Relaxed structures: Zr2TiNb2N5

In Zr2TiNb2N5, one N atom in 25 (next to 2 Nb and 4 Zr) was replaced by C, O or Se. All runs used one cell of 50 atoms, in which the atoms and the lattice relaxed.

Zr2TiNb2N5 (I4mm), relaxed in PBEsol:
{"group": "I4mm", "cell": {"a": 3.128, "c": 22.135}, "sites": [["N", "2a", 0, 0, 0.0001], ["N", "2a", 0, 0, 0.1985], ["N", "2a", 0, 0, 0.4034], ["N", "2a", 0, 0, 0.5976], ["N", "2a", 0, 0, 0.8002], ["Nb", "2a", 0, 0, 0.0957], ["Nb", "2a", 0, 0, 0.3002], ["Ti", "2a", 0, 0, 0.5033], ["Zr", "2a", 0, 0, 0.6994], ["Zr", "2a", 0, 0, 0.9015]]}

C substituting for N (next to 2 Nb and 4 Zr) in Zr2TiNb2N5 (I4mm), 1 in 25, relaxed in r2SCAN:
{"group": "I4", "cell": {"a": 7.054, "c": 22.342}, "sites": [["C", "2a", 0, 0, 0.4017], ["N", "2a", 0, 0, 0.0002], ["N", "2a", 0, 0, 0.198], ["N", "2a", 0, 0, 0.5993], ["N", "2a", 0, 0, 0.8], ["N", "8c", 0.0939, 0.6935, 0.5026], ["N", "8c", 0.0964, 0.6979, 0.2993], ["N", "8c", 0.0976, 0.7003, 0.1003], ["N", "8c", 0.0993, 0.6999, 0.6962], ["N", "8c", 0.1002, 0.7015, 0.902], ["Nb", "2a", 0, 0, 0.3054], ["Nb", "2a", 0, 0, 0.499], ["Nb", "8c", 0.1052, 0.7029, 0.7995], ["Nb", "8c", 0.1071, 0.7088, 0.006], ["Ti", "2a", 0, 0, 0.0951], ["Ti", "8c", 0.1005, 0.7069, 0.5964], ["Zr", "2a", 0, 0, 0.7002], ["Zr", "2a", 0, 0, 0.8989], ["Zr", "8c", 0.1, 0.6995, 0.4006], ["Zr", "8c", 0.1006, 0.7002, 0.1978]]}

C substituting for N (next to 2 Nb and 4 Zr) in Zr2TiNb2N5 (I4mm), 1 in 25, relaxed in PBEsol:
{"group": "I4", "cell": {"a": 7.006, "c": 22.126}, "sites": [["C", "2a", 0, 0, 0.4012], ["N", "2a", 0, 0, 0.0018], ["N", "2a", 0, 0, 0.1973], ["N", "2a", 0, 0, 0.5989], ["N", "2a", 0, 0, 0.8004], ["N", "8c", 0.0981, 0.6992, 0.2998], ["N", "8c", 0.0985, 0.6989, 0.503], ["N", "8c", 0.0996, 0.7001, 0.6962], ["N", "8c", 0.0998, 0.7004, 0.0999], ["N", "8c", 0.1009, 0.7012, 0.9012], ["Nb", "2a", 0, 0, 0.3038], ["Nb", "2a", 0, 0, 0.4997], ["Nb", "8c", 0.1011, 0.7018, 0.0046], ["Nb", "8c", 0.1018, 0.702, 0.799], ["Ti", "2a", 0, 0, 0.0961], ["Ti", "8c", 0.1013, 0.6998, 0.5974], ["Zr", "2a", 0, 0, 0.6991], ["Zr", "2a", 0, 0, 0.9006], ["Zr", "8c", 0.1001, 0.6989, 0.4008], ["Zr", "8c", 0.1003, 0.7, 0.1982]]}

O substituting for N (next to 2 Nb and 4 Zr) in Zr2TiNb2N5 (I4mm), 1 in 25, relaxed in r2SCAN:
{"group": "I4", "cell": {"a": 7.073, "c": 22.235}, "sites": [["N", "2a", 0, 0, 0.0038], ["N", "2a", 0, 0, 0.1951], ["N", "2a", 0, 0, 0.6009], ["N", "2a", 0, 0, 0.8002], ["N", "8c", 0.1009, 0.7006, 0.6969], ["N", "8c", 0.1019, 0.7007, 0.9016], ["N", "8c", 0.1022, 0.7014, 0.0998], ["N", "8c", 0.1137, 0.7169, 0.5017], ["N", "8c", 0.1156, 0.7165, 0.3002], ["Nb", "2a", 0, 0, 0.2945], ["Nb", "2a", 0, 0, 0.5096], ["Nb", "8c", 0.0861, 0.6752, 0.7999], ["Nb", "8c", 0.0862, 0.676, 0.0045], ["O", "2a", 0, 0, 0.4005], ["Ti", "2a", 0, 0, 0.0957], ["Ti", "8c", 0.0949, 0.6915, 0.5957], ["Zr", "2a", 0, 0, 0.6999], ["Zr", "2a", 0, 0, 0.9009], ["Zr", "8c", 0.0996, 0.6989, 0.199], ["Zr", "8c", 0.1016, 0.6929, 0.4004]]}

O substituting for N (next to 2 Nb and 4 Zr) in Zr2TiNb2N5 (I4mm), 1 in 25, relaxed in PBEsol:
{"group": "I4", "cell": {"a": 7.003, "c": 22.111}, "sites": [["N", "2a", 0, 0, 0.0039], ["N", "2a", 0, 0, 0.1945], ["N", "2a", 0, 0, 0.6004], ["N", "2a", 0, 0, 0.8001], ["N", "8c", 0.1004, 0.7, 0.6965], ["N", "8c", 0.1013, 0.7028, 0.3005], ["N", "8c", 0.1013, 0.7007, 0.0995], ["N", "8c", 0.1013, 0.6998, 0.9016], ["N", "8c", 0.1112, 0.7108, 0.5024], ["Nb", "2a", 0, 0, 0.2935], ["Nb", "2a", 0, 0, 0.5085], ["Nb", "8c", 0.0916, 0.6823, 0.0039], ["Nb", "8c", 0.0982, 0.6977, 0.7997], ["O", "2a", 0, 0, 0.399], ["Ti", "2a", 0, 0, 0.0974], ["Ti", "8c", 0.0973, 0.6943, 0.5964], ["Zr", "2a", 0, 0, 0.6985], ["Zr", "2a", 0, 0, 0.9021], ["Zr", "8c", 0.1001, 0.6996, 0.1989], ["Zr", "8c", 0.1027, 0.6933, 0.4011]]}

Se substituting for N (next to 2 Nb and 4 Zr) in Zr2TiNb2N5 (I4mm), 1 in 25, relaxed in r2SCAN:
{"group": "I4", "cell": {"a": 7.136, "c": 22.425}, "sites": [["N", "2a", 0, 0, 0.0044], ["N", "2a", 0, 0, 0.1883], ["N", "2a", 0, 0, 0.6029], ["N", "2a", 0, 0, 0.8017], ["N", "8c", 0.0924, 0.6937, 0.3005], ["N", "8c", 0.0988, 0.6995, 0.6962], ["N", "8c", 0.1007, 0.6984, 0.0995], ["N", "8c", 0.1115, 0.7053, 0.9017], ["N", "8c", 0.1151, 0.7137, 0.5035], ["Nb", "2a", 0, 0, 0.2854], ["Nb", "2a", 0, 0, 0.5125], ["Nb", "8c", 0.0898, 0.6741, 0.0054], ["Nb", "8c", 0.1069, 0.708, 0.7979], ["Se", "2a", 0, 0, 0.3974], ["Ti", "2a", 0, 0, 0.0977], ["Ti", "8c", 0.0974, 0.6923, 0.5967], ["Zr", "2a", 0, 0, 0.6989], ["Zr", "2a", 0, 0, 0.905], ["Zr", "8c", 0.0997, 0.7019, 0.1987], ["Zr", "8c", 0.1128, 0.6714, 0.4015]]}

Se substituting for N (next to 2 Nb and 4 Zr) in Zr2TiNb2N5 (I4mm), 1 in 25, relaxed in PBEsol:
{"group": "I4", "cell": {"a": 7.079, "c": 22.234}, "sites": [["N", "2a", 0, 0, 0.4033], ["N", "2a", 0, 0, 0.6006], ["N", "2a", 0, 0, 0.804], ["N", "2a", 0, 0, 0.9898], ["N", "8c", 0.0981, 0.6985, 0.0999], ["N", "8c", 0.0997, 0.6996, 0.4969], ["N", "8c", 0.1005, 0.6995, 0.899], ["N", "8c", 0.1113, 0.7084, 0.3036], ["N", "8c", 0.1128, 0.7063, 0.7015], ["Nb", "2a", 0, 0, 0.0861], ["Nb", "2a", 0, 0, 0.3122], ["Nb", "8c", 0.0955, 0.6819, 0.8045], ["Nb", "8c", 0.1042, 0.7006, 0.599], ["Se", "2a", 0, 0, 0.1979], ["Ti", "2a", 0, 0, 0.8985], ["Ti", "8c", 0.0974, 0.6954, 0.3975], ["Zr", "2a", 0, 0, 0.4995], ["Zr", "2a", 0, 0, 0.7022], ["Zr", "8c", 0.1001, 0.7001, 0.9979], ["Zr", "8c", 0.1099, 0.6712, 0.2018]]}
